Magnetic moments of CrGe9O20 (C2/m)

The starting structure is that of TiSn9O20 (C2/m), with Ti replaced by Cr, and Sn replaced by Ge.

VASP relaxed the atoms and the lattice in PBE+U, with PBE PAW potentials (O, Cr_pv, Ge_d), a 520 eV cutoff, Gaussian smearing of 0.05 eV, U = 3.7 eV on Cr d and 4×4×3 k-points along the computed cell's own vectors. r2SCAN was run once at that geometry, with no U, from the same starting spins. Its potential for Cr has the 3p shell in the core. The spins are collinear and spin–orbit coupling is left out, so no moment has an orbital part. An atom's moment is the part within a sphere round it, so the atoms' moments needn't add up to the cell's. In a test, such moments on V to Ni lay typically 0.2 to 0.4 μB from measured ordered moments.

Computing times, on virtual CPUs of a shared Intel Xeon server
Method | k-points | Work | Runs | Total CPU time
PBE+U (VASP) | 4×4×3 | 1 cell of 30 atoms, relaxed | 3 | 3.4 h
r2SCAN (VASP) | 4×4×3 | 1 cell of 30 atoms, fixed geometry | 1 | 74 min
A total includes any relaxation, mostly from another method's geometry, and further runs for band edges, spin states, other properties or references, whose cells and meshes can differ.

The PBE+U formation energy is against the pure elements, each relaxed by the same method but with no U on Cr. It includes the fitted corrections of Wang et al. (2021) that the Materials Project uses: −0.687 eV for each O and −1.999 eV for each Cr. In a test on known compounds, such values lay typically 0.05 eV per atom from measured enthalpies, and over 0.18 in one case of ten. It doesn't show whether the crystal is stable against other compounds.

The crystal is monoclinic, C2/m (No. 12), with a = 13.287 Å, b = 6.338 Å, c = 6.975 Å, β = 93.8°. These and the sites are of the conventional cell, and the computed one has 30 atoms.

Element | Site | Position | Spin moment in PBE+U (μB) | Spin moment in r2SCAN (μB)
O | 4g | 0, 0.3061, 0 | −0.05 | −0.05
O | 8j | 0.0999, 0.1932, 0.6012 | 0.00 | 0.00
O | 4i | 0.3392, 0, 0.1456 | 0.00 | 0.00
O | 4i | 0.0626, 0, 0.2573 | −0.03 | −0.02
O | 4i | 0.8593, 0, 0.0538 | −0.03 | −0.02
O | 4i | 0.2617, 0, 0.4548 | 0.00 | 0.00
O | 4i | 0.5384, 0, 0.3450 | 0.00 | 0.00
O | 8j | 0.1997, 0.3068, 0.2006 | 0.00 | 0.00
Cr | 2a | 0, 0, 0 | 2.17 | 2.10
Ge | 2c | 0, 0, 1/2 | 0.00 | 0.01
Ge | 4i | 0.2002, 0, 0.2005 | 0.01 | 0.01
Ge | 4i | 0.3999, 0, 0.4003 | 0.00 | 0.00
Ge | 4i | 0.6005, 0, 0.1002 | 0.00 | 0.01
Ge | 4i | 0.2000, 0, 0.7006 | 0.00 | 0.00

Property | Method and value
Net spin moment of the 30-atom cell | PBE+U gives 2.00 μB, r2SCAN gives 1.99 μB
Formation energy | PBE+U gives −2.063 eV/atom
Volume | PBE+U gives 9.77 Å³ per atom

In PBE+U the state given has parallel spins, and a gap at the computed k-points. Its spins started with sizes of 4 μB on Cr. The crystal was relaxed from a start with parallel spins. No other order was tried, so the true one is left open. The relaxation kept the symmetry of the atoms and their starting spins. Any distortions of under 0.02 Å were then averaged out.